Crystal record: Ti2AuNiAl2 (P-6m2)

Ti2AuNiAl2 was derived from Ti2PtNiAl2 (P-6m2) by replacing Pt by Au.

r2SCAN: meta-GGA DFT (our DFT code), gave the structure
PBEsol: plane-wave DFT (our DFT code), relaxed for itself

Computing times, on virtual CPUs of a shared AMD EPYC server
Method | k-points | One run
r2SCAN (our DFT code) | 11×11×8 | 67 s on 1 CPU
r2SCAN (VASP) | 11×11×8 | not given
PBEsol (our DFT code) | 11×11×8 | 46 s on 1 CPU
LAK (VASP) | 11×11×8 | not given
OFR2 (VASP) | 11×11×8 | not given
HSE06 (our DFT code) | 9×9×7 | 79 s on 6 CPUs
HISS (our DFT code) | 9×9×7 | 83 s on 6 CPUs
One run is the wall time to compute the 6-atom cell from scratch, at fixed geometry with those k-points, plus any analysis of its bands, orbitals and charges, which differs between methods.

The properties listed below are for a state with no moment on Ni. The plasma energy is the unscreened one, from the bands' slopes on the Fermi surface, which was sampled on a fine grid of its own, and not on the k-mesh. It is not the plasmon's energy, which is shifted by transitions between bands. Among metals that have been measured, Drude fits to optical data mostly come within 10% of such values for simple and noble metals. They are up to about 40% lower for transition metals and their compounds, and lower still for strongly correlated ones. The mean over directions is a root mean square, and can be far from the value in any one direction: here the values in the basal plane and along c differ by a factor of up to 2.4. Spin-orbit coupling can matter with Au: in tests on metals with 5d elements, it lowered the plasma energy by 5% typically and 17% at most. The product ρλ of resistivity and mean free path follows from the Fermi surface alone, which was sampled on a fine grid of its own, and not on the k-mesh. It assumes one mean free path λ for all electrons, and gives neither ρ nor λ by itself. The smaller it is, the less resistivity a thin film's or wire's surfaces add. As a guide to real films it is rough: among metals that have been measured, fits to resistivity against thickness match it for some, and are larger for most, at times tenfold. The mean over directions is a harmonic one, and can be far from the value in any one direction: here the values in the basal plane and along c differ by a factor of up to 5.6. Spin-orbit coupling can matter with Au: in tests on W and Pt, it raised ρλ by 10 to 25%.

data_Ti2AuNiAl2
_symmetry_space_group_name_H-M 'P-6m2'
_symmetry_Int_Tables_number 187
_cell_length_a 4.332
_cell_length_b 4.332
_cell_length_c 5.57
_cell_angle_alpha 90
_cell_angle_beta 90
_cell_angle_gamma 120
loop_
_atom_site_label
_atom_site_fract_x
_atom_site_fract_y
_atom_site_fract_z
Al1 0.3333 0.6667 0.5
Al2 0.6667 0.3333 0
Ti1 0 0 0.2369
Ni1 0.3333 0.6667 0
Au1 0.6667 0.3333 0.5

Property | r2SCAN | PBEsol
Formation energy (eV/atom) | −0.499 | −0.500
Volume per atom (Å³) | 15.08 | 14.84
Drude plasma energy (mean over directions), in eV | 4.40 | 4.32
Resistivity times mean free path, ρλ (mean over directions), in 10⁻¹⁶ Ω m² | 9.58 | 9.56

It has no band gap in r2SCAN, and the states at the Fermi level are mainly Ti d. It has none in HSE06 or HISS either. The force field EAM disagrees on the volume per atom, giving 16.76 Å³.

At 0 K, PBEsol finds no imaginary vibration in a supercell of 192 atoms.